Computed properties of AuNO3 (R-3c)

AuNO3 was built from AgNO3 (R3c) by replacing Ag by Au.

Method
PBEsol: plane-wave DFT (our DFT code), gave the structure
HSE06: hybrid DFT (VASP), at the PBEsol geometry
SevenNet-l3i5: machine-learned potential, relaxed for itself
r2SCAN: meta-GGA DFT (Quantum ESPRESSO), at the PBEsol geometry

Computing times, on virtual CPUs of a shared AMD EPYC server
Method | k-points | One run
PBEsol (our DFT code) | 6×6×6 | 13 s on 1 CPU
r2SCAN (Quantum ESPRESSO) | 6×6×6 | not given
MS0 (VASP) | 6×6×6 | not given
HSE06 (VASP) | 3×3×3 | not given
HSE12s (our DFT code) | 3×3×3 | 22 s on 1 CPU
SevenNet-l3i5 | n/a | under 1 s on 1 CPU
One run is the wall time to compute the 10-atom cell from scratch, at fixed geometry with those k-points, plus any analysis of its bands, orbitals and charges, which differs between methods.

A machine-learned potential finds that this structure, once disturbed, distorts and gains at least 157 meV per atom.

Properties
Band gap (eV): PBEsol gives 0.37, HSE06 gives 1.63, r2SCAN gives 0.52
Formation energy (eV/atom): PBEsol gives 0.015, SevenNet-l3i5 gives 0.066
Volume per atom (Å³): PBEsol gives 13.12, SevenNet-l3i5 gives 15.40
Harmonic-mean electron mass (m_e): PBEsol gives 0.753
Harmonic-mean hole mass (m_e): PBEsol gives 1.45
Highest TO phonon at Γ (cm⁻¹): PBEsol gives 1217, SevenNet-l3i5 gives 1225

In PBEsol the gap is indirect; the valence edge is mainly Au d and O p. MS0 in the program VASP disagrees on the formation energy, giving 0.199 eV/atom.

Stability
At 0 K, PBEsol finds it unstable, with imaginary vibration at the zone centre (down to 71i cm⁻¹).

Structure
data_AuNO3
_symmetry_space_group_name_H-M 'R-3c'
_symmetry_Int_Tables_number 167
_cell_length_a 4.951
_cell_length_b 4.951
_cell_length_c 18.538
_cell_angle_alpha 90
_cell_angle_beta 90
_cell_angle_gamma 120
loop_
_atom_site_label
_atom_site_fract_x
_atom_site_fract_y
_atom_site_fract_z
N1 0 0 0.25
O1 0 0.2562 0.25
Au1 0 0 0

Au has 6 O at 2.43 Å; N has 3 O at 1.27 Å.